Computed properties of W3Mo3PtAg (Pmmm)

The starting structure is that of Mo3Pt (Pm-3m), with half of the Pt replaced by Ag and half of the Mo replaced by W in one ordered arrangement.

Method
We optimised the atoms and lattice with plane-wave r2SCAN in our DFT code, keeping the symmetry. For comparison we relaxed it with PBEsol (our DFT code), the machine-learned potential PET-MAD-S 1.6 and LDA (VASP).

Computing times, on virtual CPUs of a shared Intel Xeon (Granite Rapids) server
Method | k-points | One run
r2SCAN (our DFT code) | 9×9×5 | 3.8 min on 1 CPU
r2SCAN (VASP) | 9×9×5 | not given
PBEsol (our DFT code) | 9×9×5 | 1.7 min on 1 CPU
LDA (VASP) | 9×9×5 | not given
r2SCAN+SOC (our DFT code) | 9×9×5 | 2.5 min on 8 CPUs
PET-MAD-S 1.6 | n/a | under 1 s on 1 CPU
One run is the wall time to compute the 8-atom cell from scratch, at fixed geometry with those k-points, plus any analysis of its bands, orbitals and charges, which differs between methods.

The density of states is a broadened average over interpolated bands, and can be 20% or more from the value at the Fermi level itself.

Structure
The crystal is orthorhombic (Pmmm). Its primitive cell in POSCAR format:
W3Mo3PtAg
1.0
3.9646 0 0
0 3.9905 0
0 0 7.9036
Mo Ag W Pt
3 1 3 1
Direct
0 0.5 0.2505
0.5 0.5 0.5
0 0.5 0.7495
0 0 0
0.5 0.5 0
0.5 0 0.2526
0.5 0 0.7474
0 0 0.5

Properties
Property | r2SCAN | PBEsol | PET-MAD-S 1.6 | LDA
Formation energy (eV/atom) | 0.250 | 0.190 | 0.323 | 0.176
Volume per atom (Å³) | 15.63 | 15.37 | 15.64 | 15.11
Bulk modulus (GPa) | 275 | 282 | 230 | n/a
Density of states at E_F (states/eV per atom) | 0.62 | 0.67 | n/a | 0.65
Shear modulus (GPa) | 112 | 120 | 79 | n/a
Debye temperature from elasticity (K) | 362 | 373 | 305 | n/a
Highest phonon at Γ (cm⁻¹) | n/a | 234 | 220 | n/a

It has no band gap in r2SCAN, and the states at the Fermi level are mainly Mo d and W d. The force field EAM disagrees on the volume per atom, giving 17.12 Å³.

Stability
At 0 K, PBEsol finds no imaginary vibration at the zone centre, though PET-MAD-S 1.6 finds it unstable, with imaginary vibration in a supercell of 32 atoms (down to 77i cm⁻¹). In r2SCAN it is unstable against its elements.